Cr2NiP (I-4)

The starting structure is that of Fe2NiB (I-4), with B replaced by P, and Fe replaced by Cr.

VASP relaxed the atoms and the lattice in PBE, with PBE PAW potentials (P, Cr_pv, Ni_pv), a 520 eV cutoff, Gaussian smearing of 0.1 eV and 7×7×7 k-points along the computed cell's own vectors. The spins are collinear and spin–orbit coupling is left out, so no moment has an orbital part. An atom's moment is the part within a sphere round it, so the atoms' moments needn't add up to the cell's.

Computing times, on virtual CPUs of a shared Intel Xeon server
Method | k-points | Work | Runs | Total CPU time
PBE (VASP) | 7×7×7 | 1 cell of 16 atoms, relaxed | 6 | 17 h
A total includes any relaxation, mostly from another method's geometry, and further runs for band edges, spin states, other properties or references, whose cells and meshes can differ.

The PBE formation energy is against the pure elements, each relaxed by the same method, and has no fitted corrections. In a test on known compounds, such values lay typically 0.05 eV per atom from measured enthalpies, and over 0.18 in one case of ten. It doesn't show whether the crystal is stable against other compounds.

The crystal is tetragonal (I-4). Its 16-atom cell in JSON:
{"lattice_angstrom": [[-4.52, 4.52, 2.2127], [4.52, -4.52, 2.2127], [4.52, 4.52, -2.2127]], "species": ["P", "P", "P", "P", "Cr", "Cr", "Cr", "Cr", "Cr", "Cr", "Cr", "Cr", "Ni", "Ni", "Ni", "Ni"], "fractional": [[0.1994, 0.4549, 0.6734], [0.7814, 0.526, 0.3266], [0.474, 0.8006, 0.2554], [0.5451, 0.2186, 0.7446], [0.6365, 0.9662, 0.6224], [0.3438, 0.0142, 0.3776], [0.9858, 0.3635, 0.3297], [0.0338, 0.6562, 0.6703], [0.1512, 0.1291, 0.8262], [0.3028, 0.3249, 0.1738], [0.6751, 0.8488, 0.9779], [0.8709, 0.6972, 0.0221], [0.5646, 0.5278, 0.5996], [0.9282, 0.9649, 0.4004], [0.0351, 0.4354, 0.9632], [0.4722, 0.0718, 0.0368]]}

Spin moments in μB, in the same order of atoms:
PBE: 0.00 0.00 0.00 0.00 0.00 0.00 0.00 0.00 0.00 0.00 0.00 0.00 0.00 0.00 0.00 0.00

Property | Method and value
Net spin moment of the 16-atom cell | PBE gives 0.00 μB
Formation energy | PBE gives −0.378 eV/atom
Volume | PBE gives 11.30 Å³ per atom

In PBE the state given has no atom with a moment of 0.1 μB or more, and no gap or one of under 0.1 eV. Its spins started with sizes of 3 μB on Cr and 1.5 μB on Ni. The crystal was first relaxed from a start with parallel spins, and two other patterns of signs were then tried at that geometry. Both ended with much the same moments as the first. An order that wasn't tried may lie lower. The relaxation kept the symmetry of the atoms and their starting spins. Any distortions of under 0.02 Å were then averaged out.